Relaxed structures: Mo2W2S5Te3

In Mo2W2S5Te3, every W atom was replaced by Zr or Ta. Each began in the structure of Mo2W2S5Te3, and the atoms and the lattice relaxed within its symmetry.

Mo2W2S5Te3 (P3m1), relaxed in r2SCAN+rVV10:
{"group": "P3m1", "cell": {"a": 3.3, "c": 26.132}, "sites": [["Mo", "1a", 0, 0, 0.138], ["Mo", "1a", 0, 0, 0.6271], ["S", "1a", 0, 0, 0.3112], ["S", "1a", 0, 0, 0.4276], ["S", "1a", 0, 0, 0.9391], ["S", "1c", "2/3", "1/3", 0.1947], ["S", "1c", "2/3", "1/3", 0.6839], ["Te", "1a", 0, 0, 0.8086], ["Te", "1c", "2/3", "1/3", 0.0646], ["Te", "1c", "2/3", "1/3", 0.5538], ["W", "1c", "2/3", "1/3", 0.3695], ["W", "1c", "2/3", "1/3", 0.882]]}

Mo2Zr2S5Te3 (P3m1), relaxed in rVV10:
{"group": "P3m1", "cell": {"a": 3.529, "c": 25.97}, "sites": [["Mo", "1a", 0, 0, 0.1401], ["Mo", "1a", 0, 0, 0.6246], ["S", "1a", 0, 0, 0.3079], ["S", "1a", 0, 0, 0.4311], ["S", "1a", 0, 0, 0.9445], ["S", "1c", "2/3", "1/3", 0.1949], ["S", "1c", "2/3", "1/3", 0.6795], ["Te", "1a", 0, 0, 0.8033], ["Te", "1c", "2/3", "1/3", 0.0674], ["Te", "1c", "2/3", "1/3", 0.5518], ["Zr", "1c", "2/3", "1/3", 0.3689], ["Zr", "1c", "2/3", "1/3", 0.886]]}

Mo2Ta2S5Te3 (P3m1), spin-polarized, relaxed in r2SCAN+rVV10:
{"group": "P3m1", "cell": {"a": 3.381, "c": 25.878}, "sites": [["Mo", "1a", 0, 0, 0.138], ["Mo", "1a", 0, 0, 0.6262], ["S", "1a", 0, 0, 0.311], ["S", "1a", 0, 0, 0.4295], ["S", "1a", 0, 0, 0.9406], ["S", "1c", "2/3", "1/3", 0.1937], ["S", "1c", "2/3", "1/3", 0.6821], ["Ta", "1c", "2/3", "1/3", 0.3701], ["Ta", "1c", "2/3", "1/3", 0.8836], ["Te", "1a", 0, 0, 0.807], ["Te", "1c", "2/3", "1/3", 0.0651], ["Te", "1c", "2/3", "1/3", 0.5532]]}

Mo2Ta2S5Te3 (P3m1), spin-polarized, relaxed in rVV10:
{"group": "P3m1", "cell": {"a": 3.429, "c": 25.906}, "sites": [["Mo", "1a", 0, 0, 0.1387], ["Mo", "1a", 0, 0, 0.6262], ["S", "1a", 0, 0, 0.31], ["S", "1a", 0, 0, 0.4299], ["S", "1a", 0, 0, 0.9415], ["S", "1c", "2/3", "1/3", 0.1948], ["S", "1c", "2/3", "1/3", 0.6826], ["Ta", "1c", "2/3", "1/3", 0.3698], ["Ta", "1c", "2/3", "1/3", 0.884], ["Te", "1a", 0, 0, 0.8063], ["Te", "1c", "2/3", "1/3", 0.0644], ["Te", "1c", "2/3", "1/3", 0.5518]]}

Mo2Zr2S5Te3 (P3m1), held on the lattice of Mo2W2S5Te3, spin-polarized, relaxed in r2SCAN+rVV10:
{"group": "P3m1", "cell": {"a": 3.3, "c": 26.121}, "sites": [["Mo", "1a", 0, 0, 0.1404], ["Mo", "1a", 0, 0, 0.6231], ["S", "1a", 0, 0, 0.3065], ["S", "1a", 0, 0, 0.4319], ["S", "1a", 0, 0, 0.9491], ["S", "1c", "2/3", "1/3", 0.1965], ["S", "1c", "2/3", "1/3", 0.6797], ["Te", "1a", 0, 0, 0.799], ["Te", "1c", "2/3", "1/3", 0.0671], ["Te", "1c", "2/3", "1/3", 0.5498], ["Zr", "1c", "2/3", "1/3", 0.3687], ["Zr", "1c", "2/3", "1/3", 0.8883]]}

Mo2Zr2S5Te3 (P3m1), held on the lattice of Mo2W2S5Te3, spin-polarized, relaxed in rVV10:
{"group": "P3m1", "cell": {"a": 3.351, "c": 26.156}, "sites": [["Mo", "1a", 0, 0, 0.141], ["Mo", "1a", 0, 0, 0.6232], ["S", "1a", 0, 0, 0.306], ["S", "1a", 0, 0, 0.4321], ["S", "1a", 0, 0, 0.9493], ["S", "1c", "2/3", "1/3", 0.1974], ["S", "1c", "2/3", "1/3", 0.6802], ["Te", "1a", 0, 0, 0.799], ["Te", "1c", "2/3", "1/3", 0.0664], ["Te", "1c", "2/3", "1/3", 0.5487], ["Zr", "1c", "2/3", "1/3", 0.3685], ["Zr", "1c", "2/3", "1/3", 0.8882]]}
